Tetragonal MoVB2 from first principles

This crystal was modelled from MoCrB2 (I41md; itself made from CrB by substitution) by replacing Cr by V.

VASP relaxed the cell in PBE, with PBE PAW potentials (B, V_sv, Mo_sv), a 520 eV cutoff, Gaussian smearing of 0.1 eV. A copy was also relaxed with the machine-learned potential MACE-MPA-0.

Computing times, on virtual CPUs of a shared server
Method | k-points | One run
PBE (VASP) | 11×11×11 | 3.3 min on 1 CPU
LAK (VASP) | 11×11×11 | 6.1 min on 2 CPUs
MACE-MPA-0 | n/a | under 1 s on 1 CPU
One run is the wall time to compute the 8-atom cell from scratch, at fixed geometry with those k-points, plus any analysis of its bands, orbitals and charges, which differs between methods.

The density of states is a broadened average over interpolated bands, and can be 20% or more from the value at the Fermi level itself.

Tetragonal, I41md (No. 109), with a = 3.066 Å, c = 16.606 Å
B 4a (0, 0, 0.9038), 4a (0, 0, 0.5935)
V 4a (0, 0, 0.0531)
Mo 4a (0, 0, 0.4496)

At 0 K, MACE-MPA-0 finds no imaginary vibration in a supercell of 32 atoms.

Property | PBE | MACE-MPA-0
Formation energy (eV/atom) | −0.700 | −0.681
Volume per atom (Å³) | 9.75 | 9.70
Bulk modulus (GPa) | n/a | 291
Density of states at E_F (states/eV per atom) | 0.44 | n/a

It has no band gap in PBE, and the states at the Fermi level are mainly V d and Mo d.